CoPt2Cu2 (P-3m1)

CoPt2Cu2 was derived from CoNi2Cu2 (P-3m1) by replacing Ni by Pt.

Method
We optimised the atoms and lattice with plane-wave PBEsol in GPAW, keeping the symmetry. We then ran v2-sregTM (VASP) on the result. For comparison we relaxed it with the machine-learned potential MACE-MPA-0 and r2SCAN (VASP).

Computing times, on virtual CPUs of a shared Intel Xeon server
Method | k-points | One run
PBEsol (GPAW) | 18×18×4 | 3 min on 8 CPUs
v2-sregTM (VASP) | 18×18×4 | not given
r2SCAN (VASP) | 18×18×4 | not given
MACE-MPA-0 | n/a | under 1 s on 1 CPU
PBEsol+DMFT (w2dynamics) | 22×22×6 | not given
One run is the wall time to compute the 5-atom cell from scratch, at fixed geometry with those k-points, plus any analysis of its bands, orbitals and charges, which differs between methods. DMFT's k-points and times are for primitive cells, which can have fewer atoms, and one run covers its bands and all the iterations of its loop.

v2-sregTM is a simplified and regularised form of Tao and Mo's meta-GGA. The density of states is a broadened average over interpolated bands, and can be 20% or more from the value at the Fermi level itself. The spins were started parallel, and another order may lie lower.

Structure
data_CoPt2Cu2
_symmetry_space_group_name_H-M 'P-3m1'
_symmetry_Int_Tables_number 164
_cell_length_a 2.671
_cell_length_b 2.671
_cell_length_c 10.523
_cell_angle_alpha 90
_cell_angle_beta 90
_cell_angle_gamma 120
loop_
_atom_site_label
_atom_site_fract_x
_atom_site_fract_y
_atom_site_fract_z
Co1 0 0 0
Pt1 0.3333 0.6667 0.1995
Cu1 0.6667 0.3333 0.4062

Properties
Formation energy (eV/atom): PBEsol gives −0.042, MACE-MPA-0 gives −0.067, r2SCAN gives −0.082
Spin moment per atom (μB): PBEsol gives 0.44, v2-sregTM gives 0.45, r2SCAN gives 0.49
Volume per atom (Å³): PBEsol gives 13.00, MACE-MPA-0 gives 13.66, r2SCAN gives 13.27
Bulk modulus (GPa): MACE-MPA-0 gives 195
Density of states at E_F (states/eV per atom): PBEsol gives 0.80, v2-sregTM gives 0.69, r2SCAN gives 0.67

It has no band gap in PBEsol, and the states at the Fermi level are mainly Co d and Pt d. Dynamical mean-field theory (PBEsol+DMFT in w2dynamics; U = 7.3 eV and J = 0.88 eV on Co d) describes the paramagnet at 600 K. Such results depend on U and J. The paramagnet is a bad metal, in which d electrons of Co scatter too strongly to form quasiparticles, so it has no mass enhancement. It has unscreened d moments of up to 1.6 μB.

Stability
At 0 K, MACE-MPA-0 finds no imaginary vibration in a supercell of 80 atoms.